Relaxed structures: CdHg2S2Se

One point defect at a time was put into CdHg2S2Se: Se vacancy; Cd interstitial. The perfect cell has 24 atoms. Its lattice was held, and the atoms relaxed.

A neutral Se vacancy in CdHg2S2Se (C2), 24-atom cell, relaxed in r2SCAN+D3(BJ):
23
Lattice="-7.0041 -4.2856 -0.3099 7.0041 -4.2856 0.3099 0.397 -4.2856 9.7142" pbc="T T T"
Se -3.502 -4.131 -0.155
Se -0.001 -6.488 0.045
Hg 2.855 -2.804 1.331
Hg -0.975 -4.858 1.646
Hg 2.581 -6.875 1.852
Hg 6.293 -4.988 2.119
S -5.105 -5.756 2.945
S -1.642 -7.702 3.323
S -1.729 -3.317 3.283
S 1.851 -5.367 3.509
Cd -3.389 -4.899 4.593
Cd 0.199 -6.883 4.857
Cd 0.199 -2.765 4.857
Cd 3.786 -4.899 5.121
S -4.878 -7.603 6.121
S -1.453 -5.367 6.205
S 2.039 -7.702 6.391
S -1.502 -10.041 6.46
Hg 1.108 -9.274 7.905
Hg -2.184 -6.875 7.862
Hg 1.372 -4.858 8.068
Hg 4.546 -7.09 8.693
Se 0.398 -6.488 9.669

A neutral Se vacancy in CdHg2S2Se (C2), 24-atom cell, relaxed in rVV10:
23
Lattice="-7.1419 -4.3459 -0.2696 7.1419 -4.3459 0.2696 0.344 -4.3459 9.8271" pbc="T T T"
Se -3.571 -4.25 -0.135
Se -0.002 -6.611 0.036
Hg 2.873 -2.911 1.339
Hg -1.019 -4.942 1.67
Hg 2.609 -7.004 1.852
Hg 6.395 -5.055 2.109
S -5.231 -5.799 3.017
S -1.784 -3.35 3.331
S -1.709 -7.772 3.356
S 1.865 -5.425 3.513
Cd -3.484 -4.938 4.682
Cd 0.172 -6.947 4.914
Cd 0.172 -2.761 4.914
Cd 3.828 -4.938 5.145
S -5.014 -7.696 6.226
S -1.521 -5.425 6.314
S -1.567 -10.145 6.54
S 2.053 -7.772 6.471
Hg 1.091 -9.401 7.988
Hg -2.265 -7.004 7.975
Hg 1.363 -4.942 8.157
Hg 4.613 -7.257 8.758
Se 0.346 -6.611 9.791

A neutral Cd interstitial in CdHg2S2Se (C2), 24-atom cell, relaxed in r2SCAN+D3(BJ):
25
Lattice="-7.0041 -4.2856 -0.3099 7.0041 -4.2856 0.3099 0.397 -4.2856 9.7142" pbc="T T T"
Cd 1.605 -3.916 1.247
Hg -1.158 -5.041 1.592
Hg 2.512 -7.275 1.747
Hg -3.703 -6.396 1.912
Hg 5.965 -5.051 2.034
S -1.77 -3.369 3.207
S 1.802 -5.565 3.324
S -1.687 -7.758 3.365
S 1.48 -9.333 3.839
Cd -3.365 -4.768 4.815
Cd 0.101 -2.715 4.832
Cd 0.323 -7.213 4.866
Cd 3.633 -4.866 5.007
S -5.004 -7.675 6.078
S -1.3 -5.535 6.053
S -1.497 -9.86 6.295
S 2.181 -7.475 6.693
Hg -2.278 -7.024 7.668
Hg 1.271 -9.312 7.929
Hg 1.414 -5.037 8.06
Hg 4.81 -7.21 8.202
Se -3.136 -8.725 9.33
Se 0.368 -10.88 9.681
Se 4.082 -9.08 9.661
Se 0.261 -6.606 9.697

A neutral Cd interstitial in CdHg2S2Se (C2), 24-atom cell, relaxed in rVV10:
25
Lattice="-7.1419 -4.3459 -0.2696 7.1419 -4.3459 0.2696 0.344 -4.3459 9.8271" pbc="T T T"
Cd 1.626 -3.94 1.24
Hg -1.166 -5.114 1.626
Hg 2.509 -7.387 1.742
Hg -3.773 -6.478 1.989
Hg 6.043 -5.127 2.015
S -1.833 -3.392 3.255
S -1.746 -7.86 3.433
S 1.801 -5.62 3.355
S 1.479 -9.438 3.844
Cd 0.303 -7.283 4.931
Cd -3.465 -4.81 4.889
Cd 0.078 -2.733 4.877
Cd 3.674 -4.938 5.043
S -1.362 -5.585 6.145
S -5.128 -7.759 6.169
S -1.554 -9.986 6.385
S 2.182 -7.579 6.766
Hg -2.347 -7.158 7.757
Hg 1.282 -9.494 8.015
Hg 1.407 -5.104 8.15
Hg 4.875 -7.325 8.279
Se -3.251 -8.886 9.465
Se 0.304 -11.096 9.798
Se 4.075 -9.234 9.762
Se 0.172 -6.719 9.786
